Relaxed structures: Sr2HfSnO6

In Sr2HfSnO6, one Sn atom in 4 was replaced by Ga or Sb. All runs used one cell of 40 atoms, in which the atoms and the lattice relaxed.

Ga substituting for Sn in Sr2HfSnO6 (I4/m), 1 in 4, spin-polarized, relaxed in PBE (VASP):
{"group": "I4/m", "cell": {"a": 8.146, "c": 16.511}, "sites": [["Ga", "2a", 0, 0, 0], ["Hf", "4c", 0, 0.5, 0], ["Hf", "4e", 0, 0, 0.2498], ["O", "4e", 0, 0, 0.1234], ["O", "4e", 0, 0, 0.3746], ["O", "8g", 0, 0.5, 0.1248], ["O", "8h", 0.0369, 0.2472, 0], ["O", "8h", 0.0443, 0.25, 0.5], ["O", "16i", 0.0514, 0.7501, 0.2489], ["Sn", "2b", 0, 0, 0.5], ["Sn", "4d", 0, 0.5, 0.25], ["Sr", "16i", 0.2443, 0.7556, 0.1221]]}

Sb substituting for Sn in Sr2HfSnO6 (I4/m), 1 in 4, spin-polarized, relaxed in PBE (VASP):
{"group": "I4/m", "cell": {"a": 8.178, "c": 16.675}, "sites": [["Hf", "4c", 0, 0.5, 0], ["Hf", "4e", 0, 0, 0.2511], ["O", "4e", 0, 0, 0.1276], ["O", "4e", 0, 0, 0.3753], ["O", "8g", 0, 0.5, 0.1248], ["O", "8h", 0.0549, 0.2505, 0.5], ["O", "8h", 0.0573, 0.2535, 0], ["O", "16i", 0.0499, 0.7503, 0.2509], ["Sb", "2a", 0, 0, 0], ["Sn", "2b", 0, 0, 0.5], ["Sn", "4d", 0, 0.5, 0.25], ["Sr", "16i", 0.2488, 0.2496, 0.3744]]}
